Relaxed structures: Ni2Cu3Al5

The amount of Co in Ni2Cu3Al5 was varied, by putting it in place of one Ni atom (12-fold site) in cells of 30 and 20 atoms. In each cell the atoms and the lattice relaxed.

Co substituting for Ni (12-fold site) in Ni2Cu3Al5 (Cm), 16.7% Co, relaxed in PBEsol:
30
Lattice="-3.7443 0 5.5037 5.8866 -5.99 0.1277 5.8866 5.99 0.1277" pbc="T T T"
Al 3.637 -1.997 0.931
Al 3.609 1.993 0.92
Al 9.496 0.004 1.047
Al 6.389 -3.981 1.439
Al 6.389 -0.012 1.439
Al 6.415 3.993 1.413
Cu 1.959 0.008 1.64
Cu 7.853 -1.997 1.754
Cu 7.845 1.989 1.767
Ni -0.441 -0.005 2.502
Co 5.433 -1.997 2.63
Ni 5.445 2.002 2.629
Al 4.059 -3.977 2.833
Al 4.059 -0.016 2.833
Al 4.049 3.993 2.839
Cu 2.549 -1.997 3.141
Cu 2.552 1.993 3.143
Cu 8.438 0.004 3.271
Cu 0.164 -1.997 4.016
Cu 0.158 1.984 4.021
Cu 6.044 0.013 4.149
Al 1.567 -3.993 4.337
Al 1.567 0 4.337
Al 1.53 3.993 4.309
Al -1.404 0.001 4.736
Al 4.486 -1.997 4.846
Al 4.482 1.996 4.864
Ni -3.726 -0.002 5.493
Ni 2.169 -1.997 5.616
Ni 2.16 1.998 5.62

Co substituting for Ni (12-fold site) in Ni2Cu3Al5 (Cm), 25% Co, relaxed in PBEsol:
20
Lattice="5.8885 -1.995 0.1247 2.1399 1.9944 5.6349 -3.7468 -3.9855 5.5086" pbc="T T T"
Al 3.639 -1.991 0.932
Cu 1.954 0.006 1.64
Co 5.432 -1.993 2.628
Cu 2.547 -1.995 3.143
Cu 0.158 -2.001 4.024
Al 1.568 -3.986 4.331
Al 1.534 -0.001 4.313
Al -1.399 -3.99 4.737
Al 4.479 -1.992 4.853
Ni 2.155 -1.989 5.628
Al -0.138 -1.994 6.43
Al 2.642 -3.995 6.943
Al 2.65 0.009 6.94
Cu 4.102 -1.998 7.263
Ni 1.7 -1.993 8.138
Al 0.309 -4.001 8.344
Al 0.312 0.016 8.338
Cu -1.19 -1.991 8.655
Cu 2.3 -3.978 9.662
Ni -1.576 -1.994 11.123
